Relaxed structures: Cu2HgGeS4

In Cu2HgGeS4, one Ge atom in 4 was replaced by V, Fe or Pb. All runs used one cell of 32 atoms, in which the atoms and the lattice relaxed.

V substituting for Ge in Cu2HgGeS4 (I-42m), 1 in 4, spin-polarized, relaxed in r2SCAN (VASP):
{"group": "I-4m2", "cell": {"a": 7.794, "c": 20.942}, "sites": [["Cu", "16j", 0.2481, 0.25, 0.3755], ["Ge", "2b", 0, 0, 0.5], ["Ge", "2c", 0, 0.5, 0.25], ["Ge", "2d", 0, 0.5, 0.75], ["Hg", "4e", 0, 0, 0.2489], ["Hg", "4f", 0, 0.5, 0.0055], ["S", "8i", 0, 0.2226, 0.0677], ["S", "8i", 0, 0.2268, 0.5667], ["S", "8i", 0, 0.2745, 0.3173], ["S", "8i", 0, 0.2757, 0.8178], ["V", "2a", 0, 0, 0]]}

V substituting for Ge in Cu2HgGeS4 (I-42m), 1 in 4, spin-polarized, relaxed in PBEsol (VASP):
{"group": "I-4m2", "cell": {"a": 7.723, "c": 20.845}, "sites": [["Cu", "16j", 0.2492, 0.2503, 0.3755], ["Ge", "2b", 0, 0, 0.5], ["Ge", "2c", 0, 0.5, 0.25], ["Ge", "2d", 0, 0.5, 0.75], ["Hg", "4e", 0, 0, 0.2499], ["Hg", "4f", 0, 0.5, 0.0046], ["S", "8i", 0, 0.2203, 0.0678], ["S", "8i", 0, 0.229, 0.5675], ["S", "8i", 0, 0.273, 0.8184], ["S", "8i", 0, 0.2731, 0.3186], ["V", "2a", 0, 0, 0]]}

Fe substituting for Ge in Cu2HgGeS4 (I-42m), 1 in 4, spin-polarized, relaxed in r2SCAN (VASP):
{"group": "I-4m2", "cell": {"a": 7.765, "c": 21.061}, "sites": [["Cu", "16j", 0.2479, 0.2514, 0.3758], ["Fe", "2a", 0, 0, 0], ["Ge", "2b", 0, 0, 0.5], ["Ge", "2c", 0, 0.5, 0.25], ["Ge", "2d", 0, 0.5, 0.75], ["Hg", "4e", 0, 0, 0.2476], ["Hg", "4f", 0, 0.5, 0.0073], ["S", "8i", 0, 0.2226, 0.0685], ["S", "8i", 0, 0.2277, 0.5664], ["S", "8i", 0, 0.2726, 0.3166], ["S", "8i", 0, 0.2766, 0.8183]]}

Fe substituting for Ge in Cu2HgGeS4 (I-42m), 1 in 4, spin-polarized, relaxed in PBEsol (VASP):
{"group": "I-4m2", "cell": {"a": 7.695, "c": 20.904}, "sites": [["Cu", "16j", 0.248, 0.2509, 0.1238], ["Fe", "2a", 0, 0, 0], ["Ge", "2b", 0, 0, 0.5], ["Ge", "2c", 0, 0.5, 0.25], ["Ge", "2d", 0, 0.5, 0.75], ["Hg", "4e", 0, 0, 0.2491], ["Hg", "4f", 0, 0.5, 0.0079], ["S", "8i", 0, 0.2191, 0.0678], ["S", "8i", 0, 0.2306, 0.5669], ["S", "8i", 0, 0.2718, 0.3183], ["S", "8i", 0, 0.2732, 0.8188]]}

Pb substituting for Ge in Cu2HgGeS4 (I-42m), 1 in 4, relaxed in r2SCAN (VASP):
{"group": "I-4m2", "cell": {"a": 7.836, "c": 21.33}, "sites": [["Cu", "16j", 0.2425, 0.2445, 0.3724], ["Ge", "2b", 0, 0, 0.5], ["Ge", "2c", 0, 0.5, 0.25], ["Ge", "2d", 0, 0.5, 0.75], ["Hg", "4e", 0, 0, 0.242], ["Hg", "4f", 0, 0.5, 0.0018], ["Pb", "2a", 0, 0, 0], ["S", "8i", 0, 0.2254, 0.5668], ["S", "8i", 0, 0.2473, 0.0776], ["S", "8i", 0, 0.2676, 0.3128], ["S", "8i", 0, 0.2808, 0.8188]]}

Pb substituting for Ge in Cu2HgGeS4 (I-42m), 1 in 4, relaxed in PBEsol (VASP):
{"group": "I-4m2", "cell": {"a": 7.774, "c": 21.221}, "sites": [["Cu", "16j", 0.2435, 0.2441, 0.3724], ["Ge", "2b", 0, 0, 0.5], ["Ge", "2c", 0, 0.5, 0.25], ["Ge", "2d", 0, 0.5, 0.75], ["Hg", "4e", 0, 0, 0.2428], ["Hg", "4f", 0, 0.5, 0.0015], ["Pb", "2a", 0, 0, 0], ["S", "8i", 0, 0.2276, 0.5676], ["S", "8i", 0, 0.2489, 0.0779], ["S", "8i", 0, 0.2658, 0.3138], ["S", "8i", 0, 0.2784, 0.8195]]}

Pb substituting for Ge in Cu2HgGeS4 (I-42m), 1 in 4, relaxed in vdW-DF3-opt1 (Quantum ESPRESSO):
{"group": "I-4m2", "cell": {"a": 7.809, "c": 21.251}, "sites": [["Cu", "16j", 0.2432, 0.2439, 0.3724], ["Ge", "2b", 0, 0, 0.5], ["Ge", "2c", 0, 0.5, 0.25], ["Ge", "2d", 0, 0.5, 0.75], ["Hg", "4e", 0, 0, 0.2423], ["Hg", "4f", 0, 0.5, 0.0013], ["Pb", "2a", 0, 0, 0], ["S", "8i", 0, 0.2273, 0.5679], ["S", "8i", 0, 0.2488, 0.0782], ["S", "8i", 0, 0.2655, 0.3138], ["S", "8i", 0, 0.2789, 0.8199]]}
